Relaxed structures: Ge4Si3C

Films of Ge4Si3C with (11-20) faces were cut to different thicknesses. Each has the bulk's composition, and bare surfaces. Indices refer to the conventional cell of the ordered crystal (P3m1). The in-plane lattice was held at the bulk's, and all atoms relaxed.

Ge4Si3C (P3m1), relaxed in PBE (GPAW):
{"group": "P3m1", "cell": {"a": 3.798, "c": 12.604}, "sites": [["C", "1a", 0, 0, 0.0358], ["Ge", "1a", 0, 0, 0.1973], ["Ge", "1a", 0, 0, 0.5285], ["Ge", "1a", 0, 0, 0.7255], ["Ge", "1c", "2/3", "1/3", 0.9895], ["Si", "1c", "2/3", "1/3", 0.2706], ["Si", "1c", "2/3", "1/3", 0.4576], ["Si", "1c", "2/3", "1/3", 0.7951]]}

The (11-20) surface of Ge4Si3C (P3m1), 3.8 Å film, relaxed in PBE (GPAW):
16
Lattice="12.6043 0 0 0 6.5778 0 0 0 14.8989" pbc="T T F"
Ge 5.839 3.295 6.148
Si 2.513 5.253 6.189
Si 9.012 5.338 6.164
Ge 3.616 3.411 7.21
Si 6.924 5.169 7.163
Ge 0.361 5.32 7.215
Ge 10.124 3.63 7.369
C 12.029 3.667 7.416
Ge 10.124 0.341 7.53
C 12.029 0.378 7.483
Ge 3.616 0.122 7.689
Si 6.924 1.88 7.736
Ge 0.361 2.031 7.683
Si 2.513 1.964 8.71
Si 9.012 2.049 8.735
Ge 5.839 0.006 8.751

The (11-20) surface of Ge4Si3C (P3m1), 5.7 Å film, relaxed in PBE (GPAW):
24
Lattice="12.6043 0 0 0 6.5778 0 0 0 16.7978" pbc="T T F"
Ge 5.949 3.022 6.055
Si 2.578 5.655 6.081
Si 9.149 5.684 6.152
Ge 3.642 3.599 6.873
Ge 10.07 3.592 6.903
Ge 0.341 5.311 7.036
Si 7.061 4.981 7.071
C 11.946 3.613 7.612
C 12.088 0.042 8.399
Ge 5.829 0.076 8.399
Ge 0.225 1.95 8.399
Si 2.621 2.034 8.399
Si 8.962 2.016 8.399
Si 6.657 2.478 8.399
Ge 3.335 6.222 8.399
Ge 10.063 6.357 8.399
C 11.946 3.613 9.186
Si 7.061 4.981 9.727
Ge 0.341 5.311 9.761
Ge 3.642 3.599 9.925
Ge 10.07 3.592 9.895
Si 9.149 5.684 10.646
Ge 5.949 3.022 10.743
Si 2.578 5.655 10.716

The (11-20) surface of Ge4Si3C (P3m1), 7.6 Å film, relaxed in PBE (GPAW):
32
Lattice="12.6043 0 0 0 6.5778 0 0 0 18.6966" pbc="T T F"
Ge 5.857 3.098 6.029
Si 2.492 5.669 6.067
Si 9.176 5.59 6.151
Ge 3.555 3.665 6.832
Si 7.023 5.031 6.82
Ge 10.191 3.563 6.889
C 12.048 3.544 7.231
Ge 0.384 5.248 7.19
Si 6.753 2.292 8.236
Ge 3.466 6.468 8.238
Ge 10.044 6.45 8.296
Ge 5.969 6.562 8.35
C 12.089 0.01 8.399
Si 2.577 2.15 8.423
Si 9.11 2.091 8.406
Ge 0.102 2.156 8.499
Ge 0.102 5.445 10.197
Ge 5.969 3.273 10.347
C 12.089 3.299 10.298
Si 2.577 5.439 10.274
Si 9.11 5.38 10.291
Ge 10.044 3.161 10.401
Ge 3.466 3.179 10.459
Si 6.753 5.581 10.461
C 12.048 0.255 11.465
Ge 0.384 1.959 11.507
Ge 10.191 0.274 11.808
Ge 3.555 0.376 11.865
Si 7.023 1.742 11.877
Si 9.176 2.301 12.546
Si 2.492 2.38 12.63
Ge 5.857 6.387 12.667

The (11-20) surface of Ge4Si3C (P3m1), 9.5 Å film, relaxed in PBE (GPAW):
40
Lattice="12.6043 0 0 0 6.5778 0 0 0 20.5955" pbc="T T F"
Ge 5.852 3.125 6.02
Si 9.229 5.61 6.145
Si 2.443 5.716 6.082
Ge 3.532 3.703 6.799
Si 7.058 5.051 6.783
Ge 10.232 3.569 6.854
C 12.065 3.549 7.284
Ge 0.402 5.24 7.289
Si 6.767 2.298 8.204
Ge 3.451 6.477 8.244
Ge 5.959 0.014 8.261
Si 2.554 2.148 8.34
Si 9.122 2.074 8.328
Ge 10.065 6.435 8.321
C 12.107 0.008 8.56
Ge 0.106 2.176 8.596
Ge 3.486 3.237 10.298
Ge 10.041 3.177 10.298
C 12.099 3.163 10.298
Ge 5.98 3.258 10.298
Si 9.142 5.41 10.298
Ge 0.083 5.47 10.298
Si 2.596 5.473 10.298
Si 6.775 5.523 10.298
C 12.107 0.008 12.036
Ge 0.106 2.176 12
Ge 5.959 0.014 12.334
Si 2.554 2.148 12.255
Si 9.122 2.074 12.268
Ge 10.065 6.435 12.274
Si 6.767 2.298 12.391
Ge 3.451 6.477 12.352
C 12.065 3.549 13.311
Ge 0.402 5.24 13.307
Ge 10.232 3.569 13.742
Ge 3.532 3.703 13.797
Si 7.058 5.051 13.813
Si 9.229 5.61 14.45
Si 2.443 5.716 14.514
Ge 5.852 3.125 14.575
